Relaxed structures: PbCdSeTe

In strained PbCdSeTe, one Te atom in 7 was replaced by P, As or Sb. All runs used one cell of 28 atoms, in which the atoms and the lattice normal to the strained plane relaxed.

PbCdSeTe (R3m), under +3% of biaxial strain in the (0001) plane (on the ordered crystal's own axes), relaxed in PBEsol (VASP):
{"group": "R3m", "cell": {"a": 4.401, "c": 20.179}, "sites": [["Cd", "3a", 0, 0, 0.2548], ["Pb", "3a", 0, 0, 0.744], ["Se", "3a", 0, 0, 0.9929], ["Te", "3a", 0, 0, 0.5084]]}

P substituting for Te in PbCdSeTe (R3m), under +3% of biaxial strain in the (0001) plane (on the ordered crystal's own axes), 1 in 7, relaxed in PBEsol (VASP):
{"group": "R3", "cell": {"a": 11.644, "c": 19.828}, "sites": [["Cd", "3a", 0, 0, 0.6831], ["Cd", "9b", 0.0466, 0.8046, 0.3514], ["Cd", "9b", 0.1654, 0.4597, 0.673], ["P", "3a", 0, 0, 0.9305], ["Pb", "3a", 0, 0, 0.1754], ["Pb", "9b", 0.0448, 0.825, 0.844], ["Pb", "9b", 0.1425, 0.4257, 0.1717], ["Se", "3a", 0, 0, 0.4231], ["Se", "9b", 0.0442, 0.8114, 0.0884], ["Se", "9b", 0.1497, 0.4303, 0.4233], ["Te", "9b", 0.0512, 0.8118, 0.6035], ["Te", "9b", 0.1402, 0.4293, 0.9406]]}

As substituting for Te in PbCdSeTe (R3m), under +3% of biaxial strain in the (0001) plane (on the ordered crystal's own axes), 1 in 7, relaxed in PBEsol (VASP):
{"group": "R3", "cell": {"a": 11.644, "c": 19.864}, "sites": [["As", "3a", 0, 0, 0.9354], ["Cd", "3a", 0, 0, 0.6831], ["Cd", "9b", 0.0477, 0.8068, 0.3509], ["Cd", "9b", 0.1555, 0.4474, 0.678], ["Pb", "3a", 0, 0, 0.1738], ["Pb", "9b", 0.0434, 0.8224, 0.8437], ["Pb", "9b", 0.1436, 0.4265, 0.1719], ["Se", "3a", 0, 0, 0.4218], ["Se", "9b", 0.0449, 0.8081, 0.0883], ["Se", "9b", 0.1444, 0.4297, 0.4215], ["Te", "9b", 0.0495, 0.8111, 0.603], ["Te", "9b", 0.1422, 0.43, 0.938]]}

Sb substituting for Te in PbCdSeTe (R3m), under +3% of biaxial strain in the (0001) plane (on the ordered crystal's own axes), 1 in 7, relaxed in PBEsol (VASP):
{"group": "R3", "cell": {"a": 11.644, "c": 20.038}, "sites": [["Cd", "3a", 0, 0, 0.6839], ["Cd", "9b", 0.0483, 0.8094, 0.3503], ["Cd", "9b", 0.1414, 0.429, 0.6821], ["Pb", "3a", 0, 0, 0.1705], ["Pb", "9b", 0.0447, 0.8134, 0.8421], ["Pb", "9b", 0.1449, 0.4281, 0.1722], ["Sb", "3a", 0, 0, 0.9441], ["Se", "3a", 0, 0, 0.4204], ["Se", "9b", 0.0448, 0.8007, 0.0892], ["Se", "9b", 0.1398, 0.4294, 0.4203], ["Te", "9b", 0.0456, 0.8098, 0.6027], ["Te", "9b", 0.1454, 0.4324, 0.9348]]}
